Relaxed structures: LaIr2Ga2

In LaIr2Ga2, every Ga atom was replaced by Al, Zn or In. Each began in the structure of LaIr2Ga2, and the atoms and the lattice relaxed within its symmetry.

LaIr2Ga2 (I4/mmm), relaxed in vdW-DF3-opt2 (Quantum ESPRESSO):
{"group": "I4/mmm", "cell": {"a": 4.291, "c": 10.129}, "sites": [["Ga", "4e", 0, 0, 0.3732], ["Ir", "4d", 0, 0.5, 0.25], ["La", "2a", 0, 0, 0]]}

LaIr2Ga2 (I4/mmm), relaxed in r2SCAN+SOC (our DFT code):
{"group": "I4/mmm", "cell": {"a": 4.298, "c": 10.192}, "sites": [["Ga", "4e", 0, 0, 0.3706], ["Ir", "4d", 0, 0.5, 0.25], ["La", "2a", 0, 0, 0]]}

LaIr2Al2 (I4/mmm), relaxed in vdW-DF3-opt2 (Quantum ESPRESSO):
{"group": "I4/mmm", "cell": {"a": 4.325, "c": 10.097}, "sites": [["Al", "4e", 0, 0, 0.3663], ["Ir", "4d", 0, 0.5, 0.25], ["La", "2a", 0, 0, 0]]}

LaIr2Al2 (I4/mmm), relaxed in r2SCAN+SOC (our DFT code):
{"group": "I4/mmm", "cell": {"a": 4.326, "c": 10.199}, "sites": [["Al", "4e", 0, 0, 0.3634], ["Ir", "4d", 0, 0.5, 0.25], ["La", "2a", 0, 0, 0]]}

LaIr2Zn2 (I4/mmm), relaxed in vdW-DF3-opt2 (Quantum ESPRESSO):
{"group": "I4/mmm", "cell": {"a": 4.43, "c": 9.363}, "sites": [["Ir", "4d", 0, 0.5, 0.25], ["La", "2a", 0, 0, 0], ["Zn", "4e", 0, 0, 0.3719]]}

LaIr2Zn2 (I4/mmm), relaxed in r2SCAN+SOC (our DFT code):
{"group": "I4/mmm", "cell": {"a": 4.446, "c": 9.373}, "sites": [["Ir", "4d", 0, 0.5, 0.25], ["La", "2a", 0, 0, 0], ["Zn", "4e", 0, 0, 0.3693]]}

LaIr2In2 (I4/mmm), unstable to distortion according to a learned potential, relaxed in vdW-DF3-opt2 (Quantum ESPRESSO):
{"group": "I4/mmm", "cell": {"a": 4.521, "c": 10.755}, "sites": [["In", "4e", 0, 0, 0.373], ["Ir", "4d", 0, 0.5, 0.25], ["La", "2a", 0, 0, 0]]}

LaIr2In2 (I4/mmm), unstable to distortion according to a learned potential, relaxed in r2SCAN+SOC (our DFT code):
{"group": "I4/mmm", "cell": {"a": 4.541, "c": 10.772}, "sites": [["In", "4e", 0, 0, 0.3715], ["Ir", "4d", 0, 0.5, 0.25], ["La", "2a", 0, 0, 0]]}

LaIr2Al2 (I4/mmm), held on the lattice of LaIr2Ga2, relaxed in r2SCAN (our DFT code):
{"group": "I4/mmm", "cell": {"a": 4.305, "c": 10.162}, "sites": [["Al", "4e", 0, 0, 0.3641], ["Ir", "4d", 0, 0.5, 0.25], ["La", "2a", 0, 0, 0]]}

LaIr2Al2 (I4/mmm), held on the lattice of LaIr2Ga2, relaxed in PBEsol (our DFT code):
{"group": "I4/mmm", "cell": {"a": 4.26, "c": 10.114}, "sites": [["Al", "4e", 0, 0, 0.3673], ["Ir", "4d", 0, 0.5, 0.25], ["La", "2a", 0, 0, 0]]}

LaIr2Al2 (I4/mmm), held on the lattice of LaIr2Ga2, relaxed in vdW-DF3-opt2 (Quantum ESPRESSO):
{"group": "I4/mmm", "cell": {"a": 4.291, "c": 10.129}, "sites": [["Al", "4e", 0, 0, 0.3673], ["Ir", "4d", 0, 0.5, 0.25], ["La", "2a", 0, 0, 0]]}

LaIr2Al2 (I4/mmm), held on the lattice of LaIr2Ga2, relaxed in r2SCAN+SOC (our DFT code):
{"group": "I4/mmm", "cell": {"a": 4.298, "c": 10.192}, "sites": [["Al", "4e", 0, 0, 0.3644], ["Ir", "4d", 0, 0.5, 0.25], ["La", "2a", 0, 0, 0]]}
